Relaxed structures: Sn5Ge10Si

One point defect at a time was put into Sn5Ge10Si: Ge vacancy (site 8 of 10); Sn vacancy (site 4 of 5). The perfect cell has 48 atoms. Its lattice was held, and the atoms relaxed.

Sn5Ge10Si (P3m1), relaxed in LDA (VASP):
{"group": "P3m1", "cell": {"a": 4.162, "c": 27.533}, "sites": [["Ge", "1a", 0, 0, 0.1747], ["Ge", "1a", 0, 0, 0.5792], ["Ge", "1b", "1/3", "2/3", 0.3465], ["Ge", "1b", "1/3", "2/3", 0.4363], ["Ge", "1b", "1/3", "2/3", 0.8084], ["Ge", "1c", "2/3", "1/3", 0.0442], ["Ge", "1c", "2/3", "1/3", 0.4629], ["Ge", "1c", "2/3", "1/3", 0.552], ["Ge", "1c", "2/3", "1/3", 0.6925], ["Ge", "1c", "2/3", "1/3", 0.7818], ["Si", "1a", 0, 0, 0.6676], ["Sn", "1a", 0, 0, 0.0789], ["Sn", "1b", "1/3", "2/3", 0.9043], ["Sn", "1c", "2/3", "1/3", 0.2097], ["Sn", "1c", "2/3", "1/3", 0.3113], ["Sn", "1c", "2/3", "1/3", 0.9498]]}

A neutral Ge vacancy (site 8 of 10) in Sn5Ge10Si (P3m1), 48-atom cell, spin-polarized, relaxed in r2SCAN (our DFT code):
{"group": "P31m", "cell": {"a": 7.264, "c": 27.686}, "sites": [["Ge", "1a", 0, 0, 0.1912], ["Ge", "1a", 0, 0, 0.5733], ["Ge", "2b", "1/3", "2/3", 0.191], ["Ge", "2b", "1/3", "2/3", 0.5667], ["Ge", "2b", "1/3", "2/3", 0.6563], ["Ge", "3c", 0, 0.3322, 0.8227], ["Ge", "3c", 0, 0.3333, 0.4227], ["Ge", "3c", 0, 0.6665, 0.2183], ["Ge", "3c", 0, 0.6667, 0.308], ["Ge", "3c", 0, 0.6674, 0.954], ["Ge", "3c", 0, 0.6688, 0.5404], ["Ge", "3c", 0, 0.6692, 0.4507], ["Si", "3c", 0, 0.3334, 0.334], ["Sn", "1a", 0, 0, 0.0947], ["Sn", "2b", "1/3", "2/3", 0.0946], ["Sn", "3c", 0, 0.3343, 0.9191], ["Sn", "3c", 0, 0.6668, 0.0488], ["Sn", "3c", 0, 0.6675, 0.7875], ["Sn", "3c", 0, 0.7218, 0.6838]]}

A neutral Ge vacancy (site 8 of 10) in Sn5Ge10Si (P3m1), 48-atom cell, spin-polarized, relaxed in PBEsol (our DFT code):
{"group": "P31m", "cell": {"a": 7.237, "c": 27.689}, "sites": [["Ge", "1a", 0, 0, 0.1919], ["Ge", "1a", 0, 0, 0.5764], ["Ge", "2b", "1/3", "2/3", 0.1919], ["Ge", "2b", "1/3", "2/3", 0.5676], ["Ge", "2b", "1/3", "2/3", 0.6574], ["Ge", "3c", 0, 0.3325, 0.8219], ["Ge", "3c", 0, 0.3337, 0.4236], ["Ge", "3c", 0, 0.6666, 0.2192], ["Ge", "3c", 0, 0.6667, 0.309], ["Ge", "3c", 0, 0.6676, 0.9538], ["Ge", "3c", 0, 0.6694, 0.4516], ["Ge", "3c", 0, 0.67, 0.5414], ["Si", "3c", 0, 0.3336, 0.3348], ["Sn", "1a", 0, 0, 0.0954], ["Sn", "2b", "1/3", "2/3", 0.0953], ["Sn", "3c", 0, 0.3345, 0.918], ["Sn", "3c", 0, 0.6668, 0.0487], ["Sn", "3c", 0, 0.6677, 0.7841], ["Sn", "3c", 0, 0.7329, 0.6802]]}

A neutral Sn vacancy (site 4 of 5) in Sn5Ge10Si (P3m1), 48-atom cell, relaxed in r2SCAN (our DFT code):
{"group": "P31m", "cell": {"a": 7.264, "c": 27.686}, "sites": [["Ge", "1a", 0, 0, 0.2166], ["Ge", "1a", 0, 0, 0.307], ["Ge", "1a", 0, 0, 0.4503], ["Ge", "1a", 0, 0, 0.5396], ["Ge", "1a", 0, 0, 0.9561], ["Ge", "2b", "1/3", "2/3", 0.2176], ["Ge", "2b", "1/3", "2/3", 0.3075], ["Ge", "2b", "1/3", "2/3", 0.4511], ["Ge", "2b", "1/3", "2/3", 0.541], ["Ge", "2b", "1/3", "2/3", 0.9477], ["Ge", "3c", 0, 0.3254, 0.659], ["Ge", "3c", 0, 0.3304, 0.5686], ["Ge", "3c", 0, 0.335, 0.1898], ["Ge", "3c", 0, 0.6664, 0.4225], ["Ge", "3c", 0, 0.7436, 0.8167], ["Si", "3c", 0, 0.6665, 0.3336], ["Sn", "1a", 0, 0, 0.05], ["Sn", "1a", 0, 0, 0.7035], ["Sn", "2b", "1/3", "2/3", 0.0433], ["Sn", "2b", "1/3", "2/3", 0.6933], ["Sn", "2b", "1/3", "2/3", 0.7967], ["Sn", "3c", 0, 0.3405, 0.0929], ["Sn", "3c", 0, 0.6776, 0.9137]]}

A neutral Sn vacancy (site 4 of 5) in Sn5Ge10Si (P3m1), 48-atom cell, relaxed in PBEsol (our DFT code):
{"group": "P31m", "cell": {"a": 7.237, "c": 27.689}, "sites": [["Ge", "1a", 0, 0, 0.2164], ["Ge", "1a", 0, 0, 0.3072], ["Ge", "1a", 0, 0, 0.4509], ["Ge", "1a", 0, 0, 0.5405], ["Ge", "1a", 0, 0, 0.9561], ["Ge", "2b", "1/3", "2/3", 0.2177], ["Ge", "2b", "1/3", "2/3", 0.3079], ["Ge", "2b", "1/3", "2/3", 0.4519], ["Ge", "2b", "1/3", "2/3", 0.5421], ["Ge", "2b", "1/3", "2/3", 0.945], ["Ge", "3c", 0, 0.3212, 0.6605], ["Ge", "3c", 0, 0.3301, 0.5698], ["Ge", "3c", 0, 0.3356, 0.1895], ["Ge", "3c", 0, 0.6664, 0.4231], ["Ge", "3c", 0, 0.765, 0.8141], ["Si", "3c", 0, 0.6666, 0.334], ["Sn", "1a", 0, 0, 0.0499], ["Sn", "1a", 0, 0, 0.7081], ["Sn", "2b", "1/3", "2/3", 0.0408], ["Sn", "2b", "1/3", "2/3", 0.6946], ["Sn", "2b", "1/3", "2/3", 0.7985], ["Sn", "3c", 0, 0.3436, 0.0923], ["Sn", "3c", 0, 0.6812, 0.911]]}

A neutral Sn vacancy (site 4 of 5) in Sn5Ge10Si (P3m1), 48-atom cell, relaxed in LDA (VASP):
{"group": "P31m", "cell": {"a": 7.208, "c": 27.533}, "sites": [["Ge", "1a", 0, 0, 0.2161], ["Ge", "1a", 0, 0, 0.307], ["Ge", "1a", 0, 0, 0.4511], ["Ge", "1a", 0, 0, 0.5408], ["Ge", "1a", 0, 0, 0.9557], ["Ge", "2b", "1/3", "2/3", 0.2174], ["Ge", "2b", "1/3", "2/3", 0.3077], ["Ge", "2b", "1/3", "2/3", 0.4521], ["Ge", "2b", "1/3", "2/3", 0.5425], ["Ge", "2b", "1/3", "2/3", 0.9449], ["Ge", "3c", 0, 0.321, 0.6611], ["Ge", "3c", 0, 0.33, 0.5702], ["Ge", "3c", 0, 0.3355, 0.1891], ["Ge", "3c", 0, 0.6663, 0.4233], ["Ge", "3c", 0, 0.7642, 0.8139], ["Si", "3c", 0, 0.6666, 0.3339], ["Sn", "1a", 0, 0, 0.0497], ["Sn", "1a", 0, 0, 0.7088], ["Sn", "2b", "1/3", "2/3", 0.0408], ["Sn", "2b", "1/3", "2/3", 0.695], ["Sn", "2b", "1/3", "2/3", 0.7987], ["Sn", "3c", 0, 0.3432, 0.0918], ["Sn", "3c", 0, 0.6809, 0.9108]]}
